Relaxed structures: YAgS2

In YAgS2, every S atom was replaced by Se or Te. Each began in the structure of YAgS2, and the atoms and the lattice relaxed within its symmetry.

YAgS2 (C2/m), relaxed in PBEsol (VASP):
{"group": "C2/m", "cell": {"a": 14.575, "b": 3.996, "c": 6.866, "beta": 117.16}, "sites": [["Ag", "4i", 0.052, 0, 0.2418], ["S", "4i", 0.1364, 0.5, 0.4799], ["S", "4i", 0.1381, 0, 0.9721], ["Y", "4i", 0.247, 0.5, 0.2497]]}

YAgS2 (C2/m), relaxed in LAK (VASP):
{"group": "C2/m", "cell": {"a": 15.395, "b": 4.057, "c": 7.047, "beta": 116.21}, "sites": [["Ag", "4i", 0.0273, 0, 0.2941], ["S", "4i", 0.1433, 0.5, 0.4803], ["S", "4i", 0.144, 0, 0.9815], ["Y", "4i", 0.2481, 0.5, 0.2445]]}

YAgSe2 (C2/m), relaxed in PBEsol (VASP):
{"group": "C2/m", "cell": {"a": 15.242, "b": 4.152, "c": 7.072, "beta": 117.47}, "sites": [["Ag", "4i", 0.0589, 0, 0.2345], ["Se", "4i", 0.1336, 0.5, 0.4857], ["Se", "4i", 0.1343, 0, 0.9572], ["Y", "4i", 0.2411, 0.5, 0.2477]]}

YAgTe2 (C2/m), relaxed in r2SCAN (VASP):
{"group": "C2/m", "cell": {"a": 16.441, "b": 4.45, "c": 7.66, "beta": 117.18}, "sites": [["Ag", "4i", 0.0593, 0, 0.8978], ["Te", "4i", 0.1293, 0.5, 0.7817], ["Te", "4i", 0.1325, 0, 0.3134], ["Y", "4i", 0.2407, 0.5, 0.2308]]}

YAgTe2 (C2/m), relaxed in PBEsol (VASP):
{"group": "C2/m", "cell": {"a": 15.994, "b": 4.39, "c": 7.461, "beta": 117.19}, "sites": [["Ag", "4i", 0.0671, 0, 0.9043], ["Te", "4i", 0.1257, 0.5, 0.7656], ["Te", "4i", 0.1284, 0, 0.3169], ["Y", "4i", 0.2364, 0.5, 0.2239]]}

YAgTe2 (C2/m), relaxed in LAK (VASP):
{"group": "C2/m", "cell": {"a": 17.046, "b": 4.527, "c": 7.818, "beta": 117.17}, "sites": [["Ag", "4i", 0.0489, 0, 0.218], ["Te", "4i", 0.1321, 0.5, 0.4752], ["Te", "4i", 0.138, 0, 0.9657], ["Y", "4i", 0.2447, 0.5, 0.2546]]}

YAgSe2 (C2/m), held on the lattice of YAgS2, relaxed in r2SCAN (VASP):
{"group": "C2/m", "cell": {"a": 14.906, "b": 4.028, "c": 6.969, "beta": 116.64}, "sites": [["Ag", "4i", 0.057, 0, 0.2358], ["Se", "4i", 0.1299, 0.5, 0.4939], ["Se", "4i", 0.1343, 0, 0.9555], ["Y", "4i", 0.24, 0.5, 0.2485]]}

YAgSe2 (C2/m), held on the lattice of YAgS2, relaxed in PBEsol (VASP):
{"group": "C2/m", "cell": {"a": 14.575, "b": 3.996, "c": 6.866, "beta": 117.16}, "sites": [["Ag", "4i", 0.0629, 0, 0.2386], ["Se", "4i", 0.1258, 0.5, 0.4978], ["Se", "4i", 0.1321, 0, 0.9476], ["Y", "4i", 0.2377, 0.5, 0.2489]]}
